Relaxed structures: GaAl2Sb3

The Al and Ga atoms of GaAl2Sb3 were arranged in different patterns on the sites that they share. All patterns used one cell of 12 atoms with 6 of these sites, and the atoms and the lattice relaxed.

GaAl2Sb3 (Cc), relaxed in PBE (VASP):
{"group": "Cc", "cell": {"a": 7.625, "b": 13.207, "c": 7.625, "beta": 109.46}, "sites": [["Al", "4a", 0.4164, 0.4166, 0.4998], ["Al", "4a", 0.4169, 0.2498, 0.9999], ["Ga", "4a", 0.4167, 0.0831, 0.4998], ["Sb", "4a", 0.2913, 0.4166, 0.1247], ["Sb", "4a", 0.2919, 0.0831, 0.1252], ["Sb", "4a", 0.292, 0.2496, 0.6249]]}

GaAl2Sb3 (Cm), Cm order, relaxed in PBE (VASP):
{"group": "Cm", "cell": {"a": 7.625, "b": 13.207, "c": 7.625, "beta": 109.45}, "sites": [["Al", "2a", 0.1662, 0, 0.4998], ["Al", "2a", 0.1667, 0.5, 0.0007], ["Al", "4b", 0.1664, 0.3331, 0.4998], ["Ga", "4b", 0.1665, 0.1666, 0.0002], ["Sb", "2a", 0.2913, 0, 0.8751], ["Sb", "2a", 0.2916, 0.5, 0.3756], ["Sb", "4b", 0.2914, 0.1666, 0.3748], ["Sb", "4b", 0.2917, 0.3331, 0.8752]]}
